Crystal record: MgEu4Tl (Fmmm)

The starting structure is that of Na4AuTl (Fmmm), with Na replaced by Eu, and Au replaced by Mg.

VASP relaxed the atoms and the lattice in PBE+U, with PBE PAW potentials (Mg, Eu, Tl_d), a 520 eV cutoff, Gaussian smearing of 0.1 eV, U = 6 eV on Eu f and 5×5×5 k-points along the computed cell's own vectors. The spins are collinear and spin–orbit coupling is left out, so no moment has an orbital part. An atom's moment is the part within a sphere round it, so the atoms' moments needn't add up to the cell's. In a test, a search of spin orders like the one below ended with antiparallel spins for three in four known antiferromagnets, and with parallel ones for seven in eight ferromagnets.

Computing times, on virtual CPUs of a shared server
Method | k-points | Work | Runs | Total CPU time
PBE+U (VASP) | 5×5×5 | 1 cell of 12 atoms, relaxed | 9 | 65 h
A total includes any relaxation, mostly from another method's geometry, and further runs for band edges, spin states, other properties or references, whose cells and meshes can differ.

A machine-learned potential finds that the relaxed structure, once disturbed, distorts and gains about 84 meV per atom or more. The PBE+U formation energy is against the pure elements, each relaxed by the same method, and has no fitted corrections. In a test on known compounds, such values lay typically 0.05 eV per atom from measured enthalpies, and over 0.18 in one case of ten. It doesn't show whether the crystal is stable against other compounds.

The crystal is orthorhombic, Fmmm (No. 69), with a = 5.582 Å, b = 12.341 Å, c = 26.540 Å. These and the sites are of the conventional cell, and the computed one has 12 atoms.

Element | Site | Position | Spin moment in PBE+U (μB)
Mg | 8f | 1/4, 1/4, 1/4 | 0.00
Eu | 8i | 0, 0, 0.2023 | 6.85
Eu | 8h | 0, 0.3600, 0 | 6.82
Eu | 16m | 0, 0.3494, 0.1344 | 6.85
Tl | 8i | 0, 0, 0.0677 | −0.03

Property | Method and value
Net spin moment of the 12-atom cell | PBE+U gives 59.77 μB
Formation energy | PBE+U gives −0.032 eV/atom
Volume | PBE+U gives 38.09 Å³ per atom

In PBE+U the state given has parallel spins, and no gap or one of under 0.1 eV. Its spins started with sizes of 7 μB on Eu. The crystal was first relaxed from a start with parallel spins, and two other patterns of signs were then tried at that geometry. The first state is the one given. The nearest other had antiparallel spins that cancel, and lay 14 meV per atom of Eu above it. An order that wasn't tried may lie lower. The relaxation kept the symmetry of the atoms and their starting spins. Any distortions of under 0.02 Å were then averaged out.